Crystal record: Ti4Co3 (R-3)

The starting structure is a calculated one from the Alexandria database (agm005534430).

Method
PBEsol: plane-wave DFT, gave the structure
PET-OMat-S: machine-learned potential, relaxed for itself
r2SCAN: meta-GGA DFT, relaxed for itself

Computing times, on virtual CPUs of a shared AMD EPYC server
Method | k-points | One run
PBEsol | 7×7×7 | 83 s on 2 CPUs
r2SCAN | 7×7×7 | 71 s on 2 CPUs
PET-OMat-S | n/a | under 1 s on 1 CPU
One run is the wall time to compute the 14-atom cell from scratch, at fixed geometry with those k-points, plus any analysis of its bands, orbitals and charges, which differs between methods.

The density of states is a broadened average over interpolated bands, and can be 20% or more from the value at the Fermi level itself. The spins were started parallel, and another order may lie lower.

Properties
Property | Method and value
Formation energy (eV/atom) | PBEsol gives −0.332, PET-OMat-S gives −0.319
Spin moment per atom (μB) | PBEsol gives 0.18, r2SCAN gives 0.52
Volume per atom (Å³) | PBEsol gives 13.03, PET-OMat-S gives 13.60
Bulk modulus (GPa) | PET-OMat-S gives 144
Density of states within 0.4 eV of E_F (states/eV per atom) | PBEsol gives 1.17, r2SCAN gives 0.80
Highest phonon at Γ (cm⁻¹) | PBEsol gives 306, PET-OMat-S gives 294

It has no band gap in PBEsol, and the states at the Fermi level are mainly Ti d and Co d. The hybrid HSE06 in a DFT program has no result, as its electronic state failed the program's own checks.

Stability
At 0 K, PBEsol finds no imaginary vibration at the zone centre.

Structure
data_Ti4Co3
_symmetry_space_group_name_H-M 'R-3'
_symmetry_Int_Tables_number 148
_cell_length_a 11.129
_cell_length_b 11.129
_cell_length_c 5.1
_cell_angle_alpha 90
_cell_angle_beta 90
_cell_angle_gamma 120
loop_
_atom_site_label
_atom_site_fract_x
_atom_site_fract_y
_atom_site_fract_z
Ti1 0 0 0
Ti2 0 0 0.5
Ti3 0.1935 0.2429 0.1666
Co1 0.2392 0.0468 0.3308